Relaxed structures: Co2AlSi

Biaxial strain was applied to Co2AlSi in the (110) plane. Positive strain is tensile. Indices refer to the conventional cell of the ordered crystal (Fm-3m). The atoms and the rest of the lattice relaxed, so that the only stress is the imposed one.

Co2AlSi (Fm-3m), spin-polarized, relaxed in LDA (VASP):
{"group": "Fm-3m", "cell": {"a": 5.519}, "sites": [["Al", "4a", 0, 0, 0], ["Co", "8c", 0.25, 0.25, 0.25], ["Si", "4b", 0, 0, 0.5]]}

Co2AlSi (Fm-3m), spin-polarized, relaxed in vdW-DF2 (VASP):
{"group": "Fm-3m", "cell": {"a": 5.71}, "sites": [["Al", "4a", 0, 0, 0], ["Co", "8c", 0.25, 0.25, 0.25], ["Si", "4b", 0, 0, 0.5]]}

Co2AlSi (Fm-3m), spin-polarized, relaxed in HSE06 (our DFT code):
{"group": "Fm-3m", "cell": {"a": 5.568}, "sites": [["Al", "4a", 0, 0, 0], ["Co", "8c", 0.25, 0.25, 0.25], ["Si", "4b", 0, 0, 0.5]]}

Co2AlSi (Fm-3m), spin-polarized, relaxed in HISS (our DFT code):
{"group": "Fm-3m", "cell": {"a": 5.544}, "sites": [["Al", "4a", 0, 0, 0], ["Co", "8c", 0.25, 0.25, 0.25], ["Si", "4b", 0, 0, 0.5]]}

Co2AlSi (Fm-3m), -0.8% biaxial strain in the (110) plane, spin-polarized, relaxed in r2SCAN (our DFT code):
{"group": "Immm", "cell": {"a": 3.907, "b": 3.96, "c": 5.525}, "sites": [["Al", "2a", 0, 0, 0], ["Co", "4j", 0, 0.5, 0.2494], ["Si", "2c", 0, 0, 0.5]]}

Co2AlSi (Fm-3m), -0.8% biaxial strain in the (110) plane, spin-polarized, relaxed in PBEsol (our DFT code):
{"group": "Immm", "cell": {"a": 3.902, "b": 3.956, "c": 5.518}, "sites": [["Al", "2a", 0, 0, 0], ["Co", "4j", 0, 0.5, 0.2493], ["Si", "2c", 0, 0, 0.5]]}

Co2AlSi (Fm-3m), -0.8% biaxial strain in the (110) plane, spin-polarized, relaxed in LDA (VASP):
{"group": "Immm", "cell": {"a": 3.871, "b": 3.927, "c": 5.475}, "sites": [["Al", "2a", 0, 0, 0], ["Co", "4j", 0, 0.5, 0.2492], ["Si", "2c", 0, 0, 0.5]]}

Co2AlSi (Fm-3m), -0.8% biaxial strain in the (110) plane, spin-polarized, relaxed in vdW-DF2 (VASP):
{"group": "Immm", "cell": {"a": 4.005, "b": 4.064, "c": 5.664}, "sites": [["Al", "2a", 0, 0, 0], ["Co", "4j", 0, 0.5, 0.2492], ["Si", "2c", 0, 0, 0.5]]}

Co2AlSi (Fm-3m), -0.8% biaxial strain in the (110) plane, spin-polarized, relaxed in HSE06 (our DFT code):
{"group": "Immm", "cell": {"a": 3.906, "b": 3.957, "c": 5.524}, "sites": [["Al", "2a", 0, 0, 0], ["Co", "4j", 0, 0.5, 0.2494], ["Si", "2c", 0, 0, 0.5]]}

Co2AlSi (Fm-3m), -0.8% biaxial strain in the (110) plane, spin-polarized, relaxed in HISS (our DFT code):
{"group": "Immm", "cell": {"a": 3.889, "b": 3.939, "c": 5.5}, "sites": [["Al", "2a", 0, 0, 0], ["Co", "4j", 0, 0.5, 0.2495], ["Si", "2c", 0, 0, 0.5]]}

Co2AlSi (Fm-3m), +0.8% biaxial strain in the (110) plane, spin-polarized, relaxed in r2SCAN (our DFT code):
{"group": "Immm", "cell": {"a": 3.917, "b": 3.97, "c": 5.614}, "sites": [["Al", "2a", 0, 0, 0], ["Co", "4j", 0, 0.5, 0.2493], ["Si", "2c", 0, 0, 0.5]]}

Co2AlSi (Fm-3m), +0.8% biaxial strain in the (110) plane, spin-polarized, relaxed in PBEsol (our DFT code):
{"group": "Immm", "cell": {"a": 3.91, "b": 3.964, "c": 5.607}, "sites": [["Al", "2a", 0, 0, 0], ["Co", "4j", 0, 0.5, 0.2492], ["Si", "2c", 0, 0, 0.5]]}

Co2AlSi (Fm-3m), +0.8% biaxial strain in the (110) plane, spin-polarized, relaxed in LDA (VASP):
{"group": "Immm", "cell": {"a": 3.878, "b": 3.934, "c": 5.563}, "sites": [["Al", "2a", 0, 0, 0], ["Co", "4j", 0, 0.5, 0.2491], ["Si", "2c", 0, 0, 0.5]]}

Co2AlSi (Fm-3m), +0.8% biaxial strain in the (110) plane, spin-polarized, relaxed in vdW-DF2 (VASP):
{"group": "Immm", "cell": {"a": 4.011, "b": 4.07, "c": 5.756}, "sites": [["Al", "2a", 0, 0, 0], ["Co", "4j", 0, 0.5, 0.249], ["Si", "2c", 0, 0, 0.5]]}

Co2AlSi (Fm-3m), +0.8% biaxial strain in the (110) plane, spin-polarized, relaxed in HSE06 (our DFT code):
{"group": "Immm", "cell": {"a": 3.917, "b": 3.969, "c": 5.613}, "sites": [["Al", "2a", 0, 0, 0], ["Co", "4j", 0, 0.5, 0.2493], ["Si", "2c", 0, 0, 0.5]]}

Co2AlSi (Fm-3m), +0.8% biaxial strain in the (110) plane, spin-polarized, relaxed in HISS (our DFT code):
{"group": "Immm", "cell": {"a": 3.901, "b": 3.952, "c": 5.589}, "sites": [["Al", "2a", 0, 0, 0], ["Co", "4j", 0, 0.5, 0.2494], ["Si", "2c", 0, 0, 0.5]]}

Co2AlSi (Fm-3m), +1.6% biaxial strain in the (110) plane, spin-polarized, relaxed in r2SCAN (our DFT code):
{"group": "Immm", "cell": {"a": 3.895, "b": 4.001, "c": 5.659}, "sites": [["Al", "2a", 0, 0, 0], ["Co", "4j", 0, 0.5, 0.2484], ["Si", "2c", 0, 0, 0.5]]}

Co2AlSi (Fm-3m), +1.6% biaxial strain in the (110) plane, spin-polarized, relaxed in PBEsol (our DFT code):
{"group": "Immm", "cell": {"a": 3.887, "b": 3.996, "c": 5.651}, "sites": [["Al", "2a", 0, 0, 0], ["Co", "4j", 0, 0.5, 0.2482], ["Si", "2c", 0, 0, 0.5]]}

Co2AlSi (Fm-3m), +1.6% biaxial strain in the (110) plane, spin-polarized, relaxed in LDA (VASP):
{"group": "Immm", "cell": {"a": 3.853, "b": 3.965, "c": 5.607}, "sites": [["Al", "2a", 0, 0, 0], ["Co", "4j", 0, 0.5, 0.248], ["Si", "2c", 0, 0, 0.5]]}

Co2AlSi (Fm-3m), +1.6% biaxial strain in the (110) plane, spin-polarized, relaxed in vdW-DF2 (VASP):
{"group": "Immm", "cell": {"a": 3.985, "b": 4.102, "c": 5.801}, "sites": [["Al", "2a", 0, 0, 0], ["Co", "4j", 0, 0.5, 0.2479], ["Si", "2c", 0, 0, 0.5]]}

Co2AlSi (Fm-3m), +1.6% biaxial strain in the (110) plane, spin-polarized, relaxed in HSE06 (our DFT code):
{"group": "Immm", "cell": {"a": 3.897, "b": 4.0, "c": 5.657}, "sites": [["Al", "2a", 0, 0, 0], ["Co", "4j", 0, 0.5, 0.2486], ["Si", "2c", 0, 0, 0.5]]}

Co2AlSi (Fm-3m), +1.6% biaxial strain in the (110) plane, spin-polarized, relaxed in HISS (our DFT code):
{"group": "Immm", "cell": {"a": 3.881, "b": 3.983, "c": 5.633}, "sites": [["Al", "2a", 0, 0, 0], ["Co", "4j", 0, 0.5, 0.2487], ["Si", "2c", 0, 0, 0.5]]}

Co2AlSi (Fm-3m), +1.6% biaxial strain in the (110) plane, other dimensions held, spin-polarized, relaxed in r2SCAN (our DFT code):
{"group": "Immm", "cell": {"a": 3.938, "b": 4.001, "c": 5.659}, "sites": [["Al", "2a", 0, 0, 0], ["Co", "4j", 0, 0.5, 0.2491], ["Si", "2c", 0, 0, 0.5]]}

Co2AlSi (Fm-3m), +1.6% biaxial strain in the (110) plane, other dimensions held, spin-polarized, relaxed in PBEsol (our DFT code):
{"group": "Immm", "cell": {"a": 3.933, "b": 3.996, "c": 5.651}, "sites": [["Al", "2a", 0, 0, 0], ["Co", "4j", 0, 0.5, 0.2489], ["Si", "2c", 0, 0, 0.5]]}

Co2AlSi (Fm-3m), +1.6% biaxial strain in the (110) plane, other dimensions held, spin-polarized, relaxed in LDA (VASP):
{"group": "Immm", "cell": {"a": 3.903, "b": 3.965, "c": 5.607}, "sites": [["Al", "2a", 0, 0, 0], ["Co", "4j", 0, 0.5, 0.2489], ["Si", "2c", 0, 0, 0.5]]}

Co2AlSi (Fm-3m), +1.6% biaxial strain in the (110) plane, other dimensions held, spin-polarized, relaxed in vdW-DF2 (VASP):
{"group": "Immm", "cell": {"a": 4.038, "b": 4.102, "c": 5.801}, "sites": [["Al", "2a", 0, 0, 0], ["Co", "4j", 0, 0.5, 0.2489], ["Si", "2c", 0, 0, 0.5]]}

Co2AlSi (Fm-3m), +1.6% biaxial strain in the (110) plane, other dimensions held, spin-polarized, relaxed in HSE06 (our DFT code):
{"group": "Immm", "cell": {"a": 3.937, "b": 4.0, "c": 5.657}, "sites": [["Al", "2a", 0, 0, 0], ["Co", "4j", 0, 0.5, 0.2492], ["Si", "2c", 0, 0, 0.5]]}

Co2AlSi (Fm-3m), +1.6% biaxial strain in the (110) plane, other dimensions held, spin-polarized, relaxed in HISS (our DFT code):
{"group": "Immm", "cell": {"a": 3.921, "b": 3.983, "c": 5.633}, "sites": [["Al", "2a", 0, 0, 0], ["Co", "4j", 0, 0.5, 0.2493], ["Si", "2c", 0, 0, 0.5]]}
